Relaxed structures: Ag3Al

In Ag3Al, one Ag atom in 24 (next to 8 Ag and 4 Al) was replaced by Pd or Au. All runs used one cell of 32 atoms, in which the atoms and the lattice relaxed.

Pd substituting for Ag (next to 8 Ag and 4 Al) in Ag3Al (C2/c), 1 in 24, relaxed in r2SCAN:
32
Lattice="1.9713 5.6417 -4.6699 -1.9713 5.6417 4.6699 10.0212 0 0.1512" pbc="T T T"
Ag 1.478 6.4 -3.502
Ag 3.979 4.978 -3.406
Ag 8.999 4.978 -3.448
Al 6.489 6.354 -3.427
Ag 2.969 3.477 -1.208
Al 5.539 4.796 -1.184
Al 0.498 7.683 -1.165
Ag 2.968 9.11 -1.209
Ag 5.493 2.042 -1.083
Ag 0.506 4.887 -1.142
Ag 7.991 6.3 -1.136
Ag 5.514 7.684 -1.1
Al 10.508 2.041 -1.018
Ag 8.039 3.468 -0.975
Ag 3.052 6.286 -1.039
Ag 8.038 9.119 -0.976
Ag 1.983 2.167 1.123
Ag 1.995 7.818 1.123
Al -0.493 3.602 1.167
Ag 4.518 3.582 1.243
Ag 6.957 4.999 1.171
Ag -0.493 6.402 1.167
Al 4.518 6.566 1.243
Al -0.493 9.236 1.167
Pd 4.518 9.308 1.243
Ag 2.079 4.999 1.316
Ag 7.052 2.167 1.364
Ag 7.04 7.818 1.363
Ag 5.983 6.286 3.525
Ag 8.53 4.887 3.628
Ag 1.045 6.3 3.622
Al 3.497 4.796 3.67

Pd substituting for Ag (next to 8 Ag and 4 Al) in Ag3Al (C2/c), 1 in 24, relaxed in PBEsol:
32
Lattice="1.9613 5.5971 -4.6396 -1.9613 5.5971 4.6396 9.9192 0 0.1285" pbc="T T T"
Ag 1.471 6.361 -3.48
Ag 3.946 4.945 -3.392
Ag 8.915 4.945 -3.439
Al 6.431 6.331 -3.415
Ag 2.941 3.443 -1.198
Al 5.48 4.739 -1.177
Al 0.496 7.596 -1.158
Ag 2.94 9.032 -1.199
Ag 5.44 2.016 -1.087
Ag 0.502 4.836 -1.136
Ag 7.912 6.242 -1.141
Ag 5.46 7.613 -1.104
Al 10.404 1.999 -1.033
Ag 7.96 3.435 -0.992
Ag 3.02 6.232 -1.043
Ag 7.959 9.04 -0.993
Ag 1.961 2.155 1.117
Ag 1.971 7.762 1.118
Al -0.49 3.599 1.16
Ag 4.469 3.562 1.224
Ag 6.888 4.964 1.154
Ag -0.49 6.364 1.16
Al 4.469 6.536 1.224
Al -0.49 9.19 1.16
Pd 4.469 9.241 1.224
Ag 6.978 2.155 1.332
Ag 2.05 4.964 1.294
Ag 6.968 7.762 1.33
Ag 5.919 6.232 3.491
Al 3.459 4.739 3.626
Ag 8.437 4.836 3.584
Ag 1.027 6.242 3.589

Au substituting for Ag (next to 8 Ag and 4 Al) in Ag3Al (C2/c), 1 in 24, relaxed in r2SCAN:
32
Lattice="1.9953 5.6424 -4.6877 -1.9953 5.6424 4.6877 10.0561 0 0.1154" pbc="T T T"
Ag 9.048 4.987 -3.499
Ag 1.496 6.405 -3.516
Al 6.525 6.39 -3.458
Ag 4.001 4.987 -3.417
Al 0.498 2.046 -1.171
Ag 2.98 3.479 -1.224
Ag 0.507 4.89 -1.153
Ag 8.019 6.303 -1.165
Al 0.499 7.689 -1.173
Ag 2.972 9.112 -1.241
Ag 5.516 2.04 -1.091
Al 5.534 4.835 -1.15
Ag 3.055 6.289 -1.053
Ag 5.537 7.683 -1.138
Ag 8.082 3.469 -0.988
Ag 8.074 9.122 -1.004
Ag 1.985 2.167 1.111
Ag 1.976 7.81 1.113
Al -0.499 3.598 1.172
Ag 4.529 3.581 1.23
Ag 6.989 4.995 1.154
Ag -0.499 6.394 1.172
Al 4.529 6.494 1.23
Al -0.499 9.237 1.172
Au 4.529 9.267 1.23
Ag 7.074 2.167 1.348
Ag 2.07 4.995 1.305
Ag 7.083 7.81 1.347
Ag 6.004 6.289 3.512
Al 3.525 4.835 3.609
Ag 8.552 4.89 3.613
Ag 1.039 6.303 3.625

Au substituting for Ag (next to 8 Ag and 4 Al) in Ag3Al (C2/c), 1 in 24, relaxed in PBEsol:
32
Lattice="1.982 5.6027 -4.6565 -1.982 5.6027 4.6565 9.9447 0 0.0957" pbc="T T T"
Ag 8.949 4.958 -3.486
Ag 1.487 6.37 -3.492
Ag 3.968 4.958 -3.403
Al 6.459 6.379 -3.445
Al 0.495 2.005 -1.163
Ag 2.95 3.449 -1.215
Ag 7.933 6.252 -1.166
Al 0.496 7.607 -1.165
Ag 2.943 9.042 -1.229
Ag 5.459 2.017 -1.097
Ag 0.502 4.842 -1.148
Al 5.473 4.78 -1.144
Ag 3.02 6.241 -1.057
Ag 5.476 7.62 -1.136
Ag 7.993 3.44 -1.004
Ag 7.985 9.051 -1.018
Ag 1.96 2.157 1.106
Ag 6.915 4.964 1.142
Ag 1.954 7.761 1.109
Al -0.496 3.598 1.164
Ag 4.477 3.565 1.212
Ag -0.496 6.363 1.164
Al 4.477 6.46 1.212
Al -0.496 9.199 1.164
Au 4.477 9.21 1.212
Ag 6.993 2.157 1.318
Ag 2.039 4.964 1.282
Ag 7 7.761 1.315
Ag 5.934 6.241 3.481
Al 3.481 4.78 3.568
Ag 8.452 4.842 3.572
Ag 1.021 6.252 3.59
